Relaxed structures: Au2ZnSiS4

In Au2ZnSiS4, every Zn atom was replaced by Mg, Ca or Cd. Each began in the structure of Au2ZnSiS4, and the atoms and the lattice relaxed within its symmetry.

Au2ZnSiS4 (Pmn21), relaxed in vdW-DF2 (VASP):
{"group": "Pmn2_1", "cell": {"a": 7.66, "b": 7.308, "c": 6.769}, "sites": [["Au", "4b", 0.2074, 0.7632, 0.9452], ["S", "2a", 0, 0.338, 0.6984], ["S", "2a", 0, 0.6001, 0.1726], ["S", "4b", 0.2323, 0.1711, 0.1017], ["Si", "2a", 0, 0.3329, 0.0173], ["Zn", "2a", 0, 0.6389, 0.558]]}

Au2MgSiS4 (Pmn21), relaxed in r2SCAN (our DFT code):
{"group": "Pmn2_1", "cell": {"a": 7.691, "b": 7.121, "c": 6.402}, "sites": [["Au", "4b", 0.197, 0.7409, 0.9418], ["Mg", "2a", 0, 0.6453, 0.5721], ["S", "2a", 0, 0.3156, 0.685], ["S", "2a", 0, 0.583, 0.1703], ["S", "4b", 0.227, 0.1556, 0.1076], ["Si", "2a", 0, 0.309, 0.0139]]}

Au2MgSiS4 (Pmn21), relaxed in PBEsol (our DFT code):
{"group": "Pmn2_1", "cell": {"a": 7.61, "b": 6.915, "c": 6.329}, "sites": [["Au", "4b", 0.2008, 0.752, 0.9478], ["Mg", "2a", 0, 0.6466, 0.5757], ["S", "2a", 0, 0.3057, 0.6762], ["S", "2a", 0, 0.5852, 0.1697], ["S", "4b", 0.2286, 0.1451, 0.106], ["Si", "2a", 0, 0.305, 0.0109]]}

Au2MgSiS4 (Pmn21), relaxed in vdW-DF2 (VASP):
{"group": "Pmn2_1", "cell": {"a": 7.875, "b": 7.364, "c": 6.655}, "sites": [["Au", "4b", 0.1993, 0.7479, 0.9413], ["Mg", "2a", 0, 0.6457, 0.5657], ["S", "2a", 0, 0.3294, 0.6952], ["S", "2a", 0, 0.5877, 0.1735], ["S", "4b", 0.2268, 0.1636, 0.1035], ["Si", "2a", 0, 0.318, 0.0161]]}

Au2CaSiS4 (Pmn21), relaxed in PBEsol (our DFT code):
{"group": "Pmn2_1", "cell": {"a": 8.233, "b": 6.749, "c": 6.313}, "sites": [["Au", "4b", 0.2229, 0.7409, 0.9604], ["Ca", "2a", 0, 0.6587, 0.5726], ["S", "2a", 0, 0.2656, 0.671], ["S", "2a", 0, 0.5889, 0.1314], ["S", "4b", 0.2106, 0.1383, 0.1188], ["Si", "2a", 0, 0.2869, 0.0069]]}

Au2CaSiS4 (Pmn21), relaxed in vdW-DF2 (VASP):
{"group": "Pmn2_1", "cell": {"a": 8.318, "b": 7.201, "c": 6.923}, "sites": [["Au", "4b", 0.2001, 0.7308, 0.9317], ["Ca", "2a", 0, 0.6319, 0.5556], ["S", "2a", 0, 0.277, 0.7129], ["S", "2a", 0, 0.5814, 0.1426], ["S", "4b", 0.2143, 0.1502, 0.1239], ["Si", "2a", 0, 0.2911, 0.0178]]}

Au2CdSiS4 (Pmn21), relaxed in vdW-DF2 (VASP):
{"group": "Pmn2_1", "cell": {"a": 8.038, "b": 7.31, "c": 6.885}, "sites": [["Au", "4b", 0.2015, 0.7438, 0.9355], ["Cd", "2a", 0, 0.6311, 0.5596], ["S", "2a", 0, 0.2993, 0.7079], ["S", "2a", 0, 0.5907, 0.1539], ["S", "4b", 0.2199, 0.1578, 0.1147], ["Si", "2a", 0, 0.3115, 0.0185]]}

Au2CdSiS4 (Pmn21), held on the lattice of Au2ZnSiS4, relaxed in r2SCAN (our DFT code):
{"group": "Pmn2_1", "cell": {"a": 7.43, "b": 7.094, "c": 6.423}, "sites": [["Au", "4b", 0.2009, 0.7469, 0.9448], ["Cd", "2a", 0, 0.6336, 0.5672], ["S", "2a", 0, 0.2944, 0.6864], ["S", "2a", 0, 0.5704, 0.1612], ["S", "4b", 0.2296, 0.1386, 0.1109], ["Si", "2a", 0, 0.2948, 0.0141]]}

Au2CdSiS4 (Pmn21), held on the lattice of Au2ZnSiS4, relaxed in PBEsol (our DFT code):
{"group": "Pmn2_1", "cell": {"a": 7.359, "b": 6.881, "c": 6.343}, "sites": [["Au", "4b", 0.2028, 0.7614, 0.9513], ["Cd", "2a", 0, 0.6385, 0.5716], ["S", "2a", 0, 0.291, 0.6771], ["S", "2a", 0, 0.5761, 0.1635], ["S", "4b", 0.2305, 0.1318, 0.1074], ["Si", "2a", 0, 0.2964, 0.0106]]}

Au2CdSiS4 (Pmn21), held on the lattice of Au2ZnSiS4, relaxed in vdW-DF2 (VASP):
{"group": "Pmn2_1", "cell": {"a": 7.659, "b": 7.305, "c": 6.773}, "sites": [["Au", "4b", 0.2037, 0.749, 0.9408], ["Cd", "2a", 0, 0.6286, 0.5583], ["S", "2a", 0, 0.2963, 0.7019], ["S", "2a", 0, 0.5758, 0.1578], ["S", "4b", 0.2273, 0.1457, 0.1118], ["Si", "2a", 0, 0.301, 0.0171]]}
